Relaxed structures from a DFT study of interstitial Cu in Al2O3 (R-3c)

They can include metastable forms, forms that only their symmetry keeps from distorting, and reference structures, such as a clean host or a free molecule. Many lattices were held, and may come from another functional.

A supercell with the defect (32 Al, 1 Cu and 48 O atoms, charge +1), relaxed in r2SCAN:
81
Lattice="-4.7539 -8.2341 0 -9.5079 0 0 -4.7539 -2.7447 -8.6536" pbc="T T T"
Al -14.219 -8.258 -8.406
Al -9.55 -8.257 -8.406
Al -11.884 -4.116 -8.414
Al -7.129 -4.067 -8.406
O -13.33 -9.623 -7.573
O -8.573 -9.591 -7.581
O -11.176 -8.344 -7.573
O -13.552 -6.743 -7.58
O -10.971 -5.488 -7.575
O -13.528 -4.221 -7.575
O -8.773 -4.246 -7.58
O -11.153 -2.639 -7.575
O -6.392 -2.613 -7.573
O -15.853 -8.372 -7.498
O -8.833 -6.782 -7.501
O -6.212 -5.426 -7.5
Al -11.893 -6.865 -6.737
Al -9.499 -2.75 -6.737
Al -4.751 -2.734 -6.737
Al -7.13 -6.862 -6.473
Al -16.627 -9.616 -6.242
Al -11.884 -9.606 -6.245
Al -14.258 -5.474 -6.242
Al -9.521 -5.494 -6.242
O -14.98 -9.722 -5.403
O -10.233 -9.712 -5.414
O -12.62 -8.125 -5.414
O -7.846 -8.142 -5.353
O -10.435 -6.867 -5.403
O -15.172 -6.841 -5.352
O -12.612 -5.61 -5.435
O -7.88 -5.604 -5.352
O -10.229 -4.002 -5.435
O -5.483 -3.997 -5.404
O -12.811 -2.74 -5.434
O -8.046 -2.749 -5.413
Al -11.884 -4.117 -4.682
Al -14.252 -8.243 -4.555
Al -9.519 -8.237 -4.555
Al -7.127 -4.104 -4.555
Al -11.888 -6.873 -4.099
Al -9.495 -2.741 -4.099
Al -4.762 -2.735 -4.099
Al -7.13 -6.861 -3.971
O -11.134 -5.374 -3.302
O -8.579 -4.111 -3.25
O -3.842 -4.137 -3.302
O -11.168 -2.836 -3.301
O -4.034 -1.255 -3.25
O -10.968 -8.228 -3.24
O -6.203 -8.237 -3.219
O -13.531 -6.98 -3.25
O -8.785 -6.975 -3.218
O -6.402 -5.368 -3.219
O -6.394 -2.853 -3.239
O -8.781 -1.266 -3.24
Al -9.493 -5.484 -2.411
Al -4.756 -5.504 -2.411
Al -7.13 -1.372 -2.408
Al -2.388 -1.362 -2.411
Al -11.885 -4.116 -2.181
Al -14.263 -8.244 -1.917
Al -9.515 -8.227 -1.917
Al -7.121 -4.113 -1.917
O -12.802 -5.552 -1.153
O -10.181 -4.196 -1.153
O -3.161 -2.605 -1.155
O -12.622 -8.364 -1.08
O -7.861 -8.339 -1.078
O -5.486 -6.757 -1.079
O -10.241 -6.732 -1.073
O -8.043 -5.49 -1.078
O -5.462 -4.234 -1.073
O -7.838 -2.634 -1.081
O -10.442 -1.386 -1.073
O -5.684 -1.354 -1.08
Al -11.886 -6.91 -0.248
Al -7.13 -6.861 -0.24
Al -9.464 -2.721 -0.247
Al -4.795 -2.719 -0.248
Cu -2.376 -4.116 0

A supercell with the defect (64 Al, 1 Cu and 96 O atoms, charge +1), relaxed in r2SCAN:
161
Lattice="9.5079 -5.4894 -4.3268 0 10.9788 -4.3268 9.5079 5.4894 4.3268" pbc="T T T"
O 7.867 5.617 -7.569
Al 9.514 5.497 -6.724
Al 9.524 2.761 -6.235
Al 7.133 6.86 -6.249
Al 11.885 6.864 -6.249
O 8.783 -1.489 -5.396
O 8.598 1.391 -5.355
O 6.381 2.633 -5.354
O 11.159 2.631 -5.409
O 8.783 4.234 -5.395
O 13.523 4.223 -5.409
O 6.212 5.485 -5.414
O 10.966 5.491 -5.408
O 4.029 6.749 -5.411
O 13.547 6.745 -5.404
O 8.78 6.752 -5.406
O 6.403 8.34 -5.411
O 11.16 8.345 -5.406
O 3.834 9.607 -5.405
O 8.588 9.598 -5.41
Al 9.521 -0.008 -4.553
Al 7.132 4.132 -4.553
Al 11.871 4.112 -4.566
Al 4.754 8.23 -4.571
Al 9.51 8.23 -4.568
Al 14.214 8.26 -4.572
Al 9.512 -2.747 -4.083
Al 11.889 1.372 -4.086
Al 4.753 5.493 -4.086
Al 9.508 5.494 -4.083
Al 14.216 5.461 -4.082
Al 2.391 9.612 -4.087
Al 7.131 9.591 -4.101
Al 11.873 9.616 -4.087
Al 16.637 9.661 -4.082
Al 7.131 1.372 -3.97
O 5.48 9.49 -3.258
O 7.881 11.09 -3.299
O 10.432 -4.115 -3.243
O 7.859 -2.855 -3.248
O 12.618 -2.857 -3.239
O 10.241 -1.263 -3.243
O 8.059 -0.008 -3.223
O 12.805 0.001 -3.247
O 5.472 1.259 -3.223
O 10.244 1.258 -3.243
O 7.863 2.866 -3.223
O 12.615 2.859 -3.248
O 5.674 4.126 -3.243
O 10.428 4.117 -3.248
O 15.195 4.125 -3.25
O 17.424 5.345 -3.175
O 3.102 5.378 -3.248
O 7.859 5.383 -3.242
O 12.595 5.377 -3.242
O 14.934 6.94 -3.175
O 5.482 6.972 -3.247
O 10.233 6.975 -3.243
O 3.297 8.232 -3.245
O 8.05 8.238 -3.239
O 12.796 8.241 -3.245
O 17.56 8.3 -3.175
O 0.739 9.501 -3.245
O 10.235 9.492 -3.244
O 14.992 9.481 -3.25
O 3.104 11.093 -3.244
O 12.616 11.09 -3.245
Al 7.126 -1.387 -2.407
Al 11.888 -1.371 -2.405
Al 9.524 2.748 -2.406
Al 14.26 2.745 -2.404
Al 4.744 2.757 -2.407
Al 2.378 6.859 -2.404
Al 7.129 6.863 -2.405
Al 11.875 6.863 -2.398
Al 4.738 10.962 -2.419
Al 9.531 10.973 -2.419
Al 14.264 10.98 -2.404
Al 7.131 12.351 -2.181
Al 16.639 6.861 -2.146
Al 4.739 -0.003 -1.92
Al 9.518 -0.012 -1.92
Al 14.258 0.009 -1.929
Al 2.375 4.116 -1.922
Al 7.136 4.132 -1.92
Al 11.886 4.12 -1.922
Al 16.645 4.095 -1.908
Al 4.748 8.226 -1.929
Al 9.506 8.233 -1.923
Al 14.24 8.24 -1.908
Al 11.895 12.35 -1.929
O 6.21 10.914 -1.151
O 8.837 12.273 -1.152
O 6.346 13.867 -1.152
O 13.331 -1.357 -1.085
O 1.647 -0.114 -1.079
O 6.4 -0.121 -1.104
O 11.156 -0.111 -1.079
O 15.911 -0.099 -1.082
O 4.018 1.487 -1.083
O 8.79 1.486 -1.104
O 13.534 1.487 -1.084
O 1.457 2.744 -1.079
O 10.968 2.747 -1.084
O 15.715 2.745 -1.083
O 6.203 2.752 -1.104
O 4.022 4.008 -1.084
O 8.787 4.011 -1.083
O 13.537 4.009 -1.087
O 1.645 5.601 -1.088
O 6.403 5.6 -1.079
O 11.156 5.6 -1.079
O 3.83 6.86 -1.084
O 8.586 6.865 -1.079
O 13.335 6.861 -1.069
O 6.395 8.106 -1.085
O 11.155 8.123 -1.081
O 8.779 9.732 -1.077
O 13.535 9.72 -1.083
O 10.975 10.972 -1.082
O 11.175 13.836 -1.085
O 8.576 15.087 -1.077
O 15.922 5.581 -1.028
Al 7.131 1.372 -0.357
Al 2.373 1.373 -0.241
Al 11.889 1.374 -0.244
Al 16.641 1.387 -0.239
Al 4.751 5.492 -0.244
Al 9.511 5.493 -0.241
Al 14.249 5.482 -0.226
Al 7.133 9.552 -0.245
Al 11.897 9.597 -0.239
Al 9.555 13.752 -0.245
Cu 7.133 12.353 0
Al 14.259 2.741 0.241
Al 4.741 2.753 0.226
Al 9.522 2.752 0.226
Al 7.129 6.847 0.239
Al 11.881 6.86 0.244
Al 9.556 10.953 0.245
O 5.664 1.353 1.028
O 7.848 2.653 1.028
O 10.435 1.373 1.069
O 15.185 1.369 1.079
O 12.615 2.634 1.079
O 5.479 4.233 1.069
O 10.233 4.225 1.087
O 14.983 4.223 1.083
O 8.055 5.489 1.083
O 12.802 5.487 1.084
O 10.237 6.747 1.084
O 5.481 6.753 1.082
O 7.859 8.333 1.082
O 12.614 8.345 1.079
O 10.439 9.591 1.085
O 10.223 12.468 1.077
Al 7.125 4.139 1.908
Al 11.885 4.114 1.922
Al 9.512 8.225 1.929
Al 9.51 5.489 2.404
O 8.781 6.971 3.245

A supercell with the defect (32 Al, 1 Cu and 48 O atoms, charge +1), relaxed in HSE06:
81
Lattice="-4.7509 -8.2288 0 -9.5018 0 0 -4.7509 -2.7429 -8.6486" pbc="T T T"
Al -14.212 -8.254 -8.399
Al -9.544 -8.251 -8.399
Al -11.877 -4.114 -8.408
Al -7.123 -4.066 -8.399
O -13.322 -9.618 -7.569
O -8.567 -9.585 -7.577
O -11.169 -8.339 -7.568
O -13.545 -6.74 -7.577
O -10.964 -5.485 -7.571
O -13.52 -4.219 -7.571
O -8.767 -4.244 -7.577
O -11.147 -2.637 -7.571
O -6.388 -2.612 -7.569
O -15.844 -8.365 -7.491
O -8.824 -6.779 -7.494
O -6.211 -5.425 -7.493
Al -11.886 -6.861 -6.735
Al -9.493 -2.75 -6.735
Al -4.748 -2.732 -6.735
Al -7.125 -6.858 -6.465
Al -16.615 -9.61 -6.238
Al -11.877 -9.6 -6.241
Al -14.251 -5.471 -6.238
Al -9.515 -5.492 -6.238
O -14.971 -9.717 -5.4
O -10.226 -9.706 -5.411
O -12.612 -8.12 -5.411
O -10.429 -6.863 -5.4
O -12.605 -5.607 -5.433
O -10.222 -4 -5.434
O -5.48 -3.995 -5.4
O -12.804 -2.739 -5.433
O -8.041 -2.748 -5.411
O -7.841 -8.137 -5.347
O -15.163 -6.837 -5.346
O -7.876 -5.601 -5.346
Al -11.877 -4.115 -4.684
Al -14.243 -8.238 -4.553
Al -9.514 -8.232 -4.553
Al -7.122 -4.102 -4.553
Al -11.88 -6.87 -4.096
Al -9.489 -2.739 -4.096
Al -4.76 -2.733 -4.096
Al -7.126 -6.857 -3.964
O -11.127 -5.371 -3.302
O -3.84 -4.135 -3.302
O -11.162 -2.834 -3.301
O -10.961 -8.223 -3.238
O -6.199 -8.233 -3.215
O -13.523 -6.977 -3.248
O -8.781 -6.971 -3.214
O -6.398 -5.365 -3.215
O -8.574 -4.108 -3.249
O -6.391 -2.852 -3.237
O -8.776 -1.266 -3.238
O -4.032 -1.255 -3.249
Al -9.487 -5.48 -2.41
Al -4.752 -5.501 -2.41
Al -7.126 -1.372 -2.408
Al -2.387 -1.362 -2.41
Al -11.877 -4.113 -2.183
Al -14.254 -8.239 -1.914
Al -9.51 -8.222 -1.914
Al -7.116 -4.111 -1.914
O -12.792 -5.547 -1.156
O -10.178 -4.193 -1.155
O -3.159 -2.607 -1.157
O -12.615 -8.36 -1.08
O -7.856 -8.335 -1.077
O -5.482 -6.753 -1.078
O -10.236 -6.728 -1.072
O -8.039 -5.487 -1.077
O -5.458 -4.232 -1.071
O -7.833 -2.633 -1.08
O -10.436 -1.387 -1.071
O -5.681 -1.354 -1.08
Al -11.879 -6.906 -0.25
Al -7.126 -6.858 -0.241
Al -9.458 -2.721 -0.249
Al -4.791 -2.717 -0.249
Cu -2.375 -4.115 0

A supercell with the defect (32 Al, 1 Cu and 48 O atoms, charge +1), relaxed in PBEsol:
81
Lattice="-4.7727 -8.2666 0 -9.5455 0 0 -4.7727 -2.7555 -8.6721" pbc="T T T"
Al -14.278 -8.289 -8.422
Al -9.585 -8.289 -8.422
Al -11.931 -4.133 -8.428
Al -7.158 -4.087 -8.422
O -13.381 -9.661 -7.591
O -8.604 -9.629 -7.596
O -11.22 -8.379 -7.59
O -13.608 -6.768 -7.596
O -11.012 -5.51 -7.59
O -8.809 -4.265 -7.596
O -13.583 -4.24 -7.59
O -11.199 -2.647 -7.59
O -6.419 -2.623 -7.59
O -15.917 -8.405 -7.513
O -8.867 -6.809 -7.516
O -6.237 -5.449 -7.515
Al -11.94 -6.894 -6.756
Al -9.536 -2.761 -6.756
Al -4.772 -2.745 -6.756
Al -7.158 -6.89 -6.485
Al -16.693 -9.655 -6.252
Al -11.931 -9.644 -6.256
Al -14.314 -5.497 -6.252
Al -9.559 -5.515 -6.252
O -15.038 -9.762 -5.416
O -10.272 -9.753 -5.426
O -12.669 -8.156 -5.426
O -7.875 -8.175 -5.361
O -15.233 -6.867 -5.359
O -10.478 -6.895 -5.416
O -12.661 -5.636 -5.446
O -7.913 -5.628 -5.359
O -10.267 -4.016 -5.447
O -5.505 -4.012 -5.416
O -12.866 -2.752 -5.446
O -8.08 -2.761 -5.426
Al -11.931 -4.134 -4.698
Al -14.309 -8.276 -4.567
Al -9.558 -8.27 -4.567
Al -7.155 -4.121 -4.567
Al -11.935 -6.901 -4.105
Al -9.532 -2.752 -4.105
Al -4.781 -2.746 -4.105
Al -7.159 -6.888 -3.974
O -13.585 -7.01 -3.256
O -11.177 -5.394 -3.313
O -3.857 -4.156 -3.313
O -8.612 -4.127 -3.256
O -11.215 -2.847 -3.311
O -4.052 -1.26 -3.256
O -11.01 -8.261 -3.246
O -6.224 -8.271 -3.226
O -8.822 -7.006 -3.225
O -6.429 -5.386 -3.226
O -6.421 -2.866 -3.246
O -8.818 -1.27 -3.246
Al -9.531 -5.507 -2.42
Al -4.776 -5.526 -2.42
Al -7.159 -1.378 -2.416
Al -2.397 -1.367 -2.42
Al -11.932 -4.132 -2.187
Al -14.318 -8.277 -1.917
Al -9.554 -8.261 -1.916
Al -7.15 -4.128 -1.916
O -12.853 -5.573 -1.157
O -10.223 -4.214 -1.156
O -3.173 -2.617 -1.159
O -12.671 -8.399 -1.082
O -7.891 -8.375 -1.082
O -10.281 -6.757 -1.076
O -5.507 -6.783 -1.082
O -8.078 -5.512 -1.082
O -5.482 -4.254 -1.076
O -7.869 -2.643 -1.082
O -10.486 -1.393 -1.076
O -5.709 -1.361 -1.081
Al -11.932 -6.935 -0.25
Al -7.159 -6.889 -0.244
Al -9.505 -2.733 -0.25
Al -4.812 -2.733 -0.25
Cu -2.385 -4.133 0
